Relaxed structures: CaIn2Sb

Hydrostatic pressure was applied to CaIn2Sb. The atoms and the lattice relaxed at each pressure.

CaIn2Sb (P4/mmm), relaxed in r2SCAN+rVV10+SOC (our DFT code) (doubtful: the k-mesh, or the interpolation on it, may be too coarse):
{"group": "P4/mmm", "cell": {"a": 4.521, "c": 5.172}, "sites": [["Ca", "1a", 0, 0, 0], ["In", "2e", 0, 0.5, 0.5], ["Sb", "1c", 0.5, 0.5, 0]]}

CaIn2Sb (P4/mmm), relaxed in mBEEF (VASP) (doubtful: it relaxed to a cell whose proportions differ from the given one's by over 8%):
{"group": "P4/mmm", "cell": {"a": 4.633, "c": 4.975}, "sites": [["Ca", "1a", 0, 0, 0], ["In", "2e", 0, 0.5, 0.5], ["Sb", "1c", 0.5, 0.5, 0]]}

CaIn2Sb (P4/mmm), relaxed in HISS (our DFT code):
{"group": "P4/mmm", "cell": {"a": 4.605, "c": 5.136}, "sites": [["Ca", "1a", 0, 0, 0], ["In", "2e", 0, 0.5, 0.5], ["Sb", "1c", 0.5, 0.5, 0]]}

CaIn2Sb (P4/mmm), relaxed in AM05 (SIESTA):
{"group": "P4/mmm", "cell": {"a": 4.541, "c": 5.103}, "sites": [["Ca", "1a", 0, 0, 0], ["In", "2e", 0, 0.5, 0.5], ["Sb", "1c", 0.5, 0.5, 0]]}

CaIn2Sb (P4/mmm), at 1.5 GPa, relaxed in r2SCAN (our DFT code) (doubtful: the k-mesh, or the interpolation on it, may be too coarse):
{"group": "P4/mmm", "cell": {"a": 4.509, "c": 5.135}, "sites": [["Ca", "1a", 0, 0, 0], ["In", "2e", 0, 0.5, 0.5], ["Sb", "1c", 0.5, 0.5, 0]]}

CaIn2Sb (P4/mmm), at 1.5 GPa, relaxed in PBEsol (our DFT code):
{"group": "P4/mmm", "cell": {"a": 4.49, "c": 4.963}, "sites": [["Ca", "1a", 0, 0, 0], ["In", "2e", 0, 0.5, 0.5], ["Sb", "1c", 0.5, 0.5, 0]]}

CaIn2Sb (P4/mmm), at 1.5 GPa, relaxed in r2SCAN+rVV10+SOC (our DFT code) (doubtful: the k-mesh, or the interpolation on it, may be too coarse):
{"group": "P4/mmm", "cell": {"a": 4.484, "c": 5.084}, "sites": [["Ca", "1a", 0, 0, 0], ["In", "2e", 0, 0.5, 0.5], ["Sb", "1c", 0.5, 0.5, 0]]}

CaIn2Sb (P4/mmm), at 1.5 GPa, relaxed in mBEEF (VASP):
{"group": "P4/mmm", "cell": {"a": 4.582, "c": 4.933}, "sites": [["Ca", "1a", 0, 0, 0], ["In", "2e", 0, 0.5, 0.5], ["Sb", "1c", 0.5, 0.5, 0]]}

CaIn2Sb (P4/mmm), at 1.5 GPa, relaxed in HISS (our DFT code):
{"group": "P4/mmm", "cell": {"a": 4.555, "c": 5.058}, "sites": [["Ca", "1a", 0, 0, 0], ["In", "2e", 0, 0.5, 0.5], ["Sb", "1c", 0.5, 0.5, 0]]}

CaIn2Sb (P4/mmm), at 1.5 GPa, relaxed in HSE06 (our DFT code):
{"group": "P4/mmm", "cell": {"a": 4.59, "c": 4.991}, "sites": [["Ca", "1a", 0, 0, 0], ["In", "2e", 0, 0.5, 0.5], ["Sb", "1c", 0.5, 0.5, 0]]}

CaIn2Sb (P4/mmm), at 1.5 GPa, relaxed in AM05 (SIESTA):
{"group": "P4/mmm", "cell": {"a": 4.509, "c": 4.988}, "sites": [["Ca", "1a", 0, 0, 0], ["In", "2e", 0, 0.5, 0.5], ["Sb", "1c", 0.5, 0.5, 0]]}

CaIn2Sb (P4/mmm), at 3 GPa, relaxed in r2SCAN (our DFT code) (doubtful: the k-mesh, or the interpolation on it, may be too coarse):
{"group": "P4/mmm", "cell": {"a": 4.482, "c": 5.036}, "sites": [["Ca", "1a", 0, 0, 0], ["In", "2e", 0, 0.5, 0.5], ["Sb", "1c", 0.5, 0.5, 0]]}

CaIn2Sb (P4/mmm), at 3 GPa, relaxed in PBEsol (our DFT code):
{"group": "P4/mmm", "cell": {"a": 4.458, "c": 4.892}, "sites": [["Ca", "1a", 0, 0, 0], ["In", "2e", 0, 0.5, 0.5], ["Sb", "1c", 0.5, 0.5, 0]]}

CaIn2Sb (P4/mmm), at 3 GPa, relaxed in r2SCAN+rVV10+SOC (our DFT code) (doubtful: the k-mesh, or the interpolation on it, may be too coarse):
{"group": "P4/mmm", "cell": {"a": 4.455, "c": 5.003}, "sites": [["Ca", "1a", 0, 0, 0], ["In", "2e", 0, 0.5, 0.5], ["Sb", "1c", 0.5, 0.5, 0]]}

CaIn2Sb (P4/mmm), at 3 GPa, relaxed in mBEEF (VASP):
{"group": "P4/mmm", "cell": {"a": 4.529, "c": 4.903}, "sites": [["Ca", "1a", 0, 0, 0], ["In", "2e", 0, 0.5, 0.5], ["Sb", "1c", 0.5, 0.5, 0]]}

CaIn2Sb (P4/mmm), at 3 GPa, relaxed in HISS (our DFT code):
{"group": "P4/mmm", "cell": {"a": 4.516, "c": 4.982}, "sites": [["Ca", "1a", 0, 0, 0], ["In", "2e", 0, 0.5, 0.5], ["Sb", "1c", 0.5, 0.5, 0]]}

CaIn2Sb (P4/mmm), at 3 GPa, relaxed in HSE06 (our DFT code):
{"group": "P4/mmm", "cell": {"a": 4.57, "c": 4.872}, "sites": [["Ca", "1a", 0, 0, 0], ["In", "2e", 0, 0.5, 0.5], ["Sb", "1c", 0.5, 0.5, 0]]}

CaIn2Sb (P4/mmm), at 3 GPa, relaxed in AM05 (SIESTA):
{"group": "P4/mmm", "cell": {"a": 4.478, "c": 4.903}, "sites": [["Ca", "1a", 0, 0, 0], ["In", "2e", 0, 0.5, 0.5], ["Sb", "1c", 0.5, 0.5, 0]]}

CaIn2Sb (P4/mmm), at 4.5 GPa, relaxed in r2SCAN (our DFT code):
{"group": "P4/mmm", "cell": {"a": 4.462, "c": 4.938}, "sites": [["Ca", "1a", 0, 0, 0], ["In", "2e", 0, 0.5, 0.5], ["Sb", "1c", 0.5, 0.5, 0]]}

CaIn2Sb (P4/mmm), at 4.5 GPa, relaxed in PBEsol (our DFT code):
{"group": "P4/mmm", "cell": {"a": 4.425, "c": 4.843}, "sites": [["Ca", "1a", 0, 0, 0], ["In", "2e", 0, 0.5, 0.5], ["Sb", "1c", 0.5, 0.5, 0]]}

CaIn2Sb (P4/mmm), at 4.5 GPa, relaxed in r2SCAN+rVV10+SOC (our DFT code):
{"group": "P4/mmm", "cell": {"a": 4.434, "c": 4.916}, "sites": [["Ca", "1a", 0, 0, 0], ["In", "2e", 0, 0.5, 0.5], ["Sb", "1c", 0.5, 0.5, 0]]}

CaIn2Sb (P4/mmm), at 4.5 GPa, relaxed in mBEEF (VASP):
{"group": "P4/mmm", "cell": {"a": 4.484, "c": 4.869}, "sites": [["Ca", "1a", 0, 0, 0], ["In", "2e", 0, 0.5, 0.5], ["Sb", "1c", 0.5, 0.5, 0]]}

CaIn2Sb (P4/mmm), at 4.5 GPa, relaxed in HISS (our DFT code):
{"group": "P4/mmm", "cell": {"a": 4.47, "c": 4.943}, "sites": [["Ca", "1a", 0, 0, 0], ["In", "2e", 0, 0.5, 0.5], ["Sb", "1c", 0.5, 0.5, 0]]}

CaIn2Sb (P4/mmm), at 4.5 GPa, relaxed in HSE06 (our DFT code):
{"group": "P4/mmm", "cell": {"a": 4.534, "c": 4.82}, "sites": [["Ca", "1a", 0, 0, 0], ["In", "2e", 0, 0.5, 0.5], ["Sb", "1c", 0.5, 0.5, 0]]}

CaIn2Sb (P4/mmm), at 4.5 GPa, relaxed in AM05 (SIESTA):
{"group": "P4/mmm", "cell": {"a": 4.443, "c": 4.851}, "sites": [["Ca", "1a", 0, 0, 0], ["In", "2e", 0, 0.5, 0.5], ["Sb", "1c", 0.5, 0.5, 0]]}
